Relaxed structures: KIn4

In KIn4, one K atom in 5 was replaced by Cs or Hf. All runs used one cell of 25 atoms, in which the atoms and the lattice relaxed.

Cs substituting for K in KIn4 (I4/mmm), 1 in 5, relaxed in PBE (VASP):
{"group": "I4/m", "cell": {"a": 11.145, "c": 12.961}, "sites": [["Cs", "2a", 0, 0, 0], ["In", "4d", 0, 0.5, 0.25], ["In", "4e", 0, 0, 0.3864], ["In", "16i", 0.0995, 0.7997, 0.2492], ["In", "16i", 0.1017, 0.303, 0.1134], ["K", "8h", 0.1006, 0.2994, 0.5]]}

Hf substituting for K in KIn4 (I4/mmm), 1 in 5, relaxed in PBE (VASP):
{"group": "I4/m", "cell": {"a": 10.124, "c": 15.371}, "sites": [["Hf", "2a", 0, 0, 0], ["In", "4d", 0, 0.5, 0.25], ["In", "4e", 0, 0, 0.4053], ["In", "16i", 0.0771, 0.2148, 0.1246], ["In", "16i", 0.1037, 0.7782, 0.2952], ["K", "8h", 0.0968, 0.3201, 0.5]]}
